Computed properties of Ba3CuN2O (P4/mmm)

Ba3CuN2O was derived from Ba3ZnN2O (P4/mmm) by replacing Zn by Cu.

Method
Our DFT code relaxed the cell in r2SCAN, with our DFT code's soft PAW datasets, plane waves to 500 eV, Gaussian smearing of 0.1 eV. A copy was also relaxed with the hybrid HSE06 (our DFT code), PBEsol (our DFT code) and the machine-learned potential SevenNet-0.

Computing times, on virtual CPUs of a shared AMD EPYC server
Method | k-points | One run
r2SCAN (our DFT code) | 9×9×4 | 48 s on 1 CPU
PBEsol (our DFT code) | 9×9×4 | 36 s on 1 CPU
HLE17 (VASP) | 9×9×4 | not given
LAK (VASP) | 9×9×4 | not given
HSE06 (our DFT code) | 9×9×4 | 80 s on 6 CPUs
SevenNet-0 | n/a | under 1 s on 1 CPU
One run is the wall time to compute the 7-atom cell from scratch, at fixed geometry with those k-points, plus any analysis of its bands, orbitals and charges, which differs between methods.

HSE06 tends to make a metal's bands too wide and its moments too large, so a GGA is often nearer to measurement. The density of states is a broadened average over interpolated bands, and can be 20% or more from the value at the Fermi level itself. A review of the runs doubts the band gap and density of states from r2SCAN (our DFT code), HSE06 (our DFT code), HLE17 (VASP) and LAK (VASP), as a missing or small moment may come from starting with too little spin, or none.

Structure
The crystal is tetragonal (P4/mmm). Its primitive cell in POSCAR format:
Ba3CuN2O
1.0
4.0217 0 0
0 4.0217 0
0 0 9.2305
N O Cu Ba
2 1 1 3
Direct
0 0 0.3061
0 0 0.6939
0.5 0.5 0
0 0 0.5
0 0 0
0.5 0.5 0.2883
0.5 0.5 0.7117

Stability
At 0 K, r2SCAN finds no imaginary vibration at the zone centre, though SevenNet-0 finds a vibration that is very soft or unstable.

Properties
Property | r2SCAN | HSE06 | PBEsol | SevenNet-0
Formation energy (eV/atom) | −1.117 | −0.871 | −1.034 | n/a
Volume per atom (Å³) | 21.33 | 21.20 | 20.62 | 22.29
Bulk modulus (GPa) | n/a | n/a | 70 | 55
Density of states at E_F (states/eV per atom) | 0.50 | 0.42 | 0.47 | n/a
Shear modulus (GPa) | n/a | n/a | 28 | 22
Debye temperature from elasticity (K) | n/a | n/a | 265 | 234
Highest phonon at Γ (cm⁻¹) | 656 | 644 | 656 | 668

It has no band gap in r2SCAN. It has none in HSE06 either. Local-orbital LDA in the program SIESTA disagrees on the formation energy, giving −1.429 eV/atom.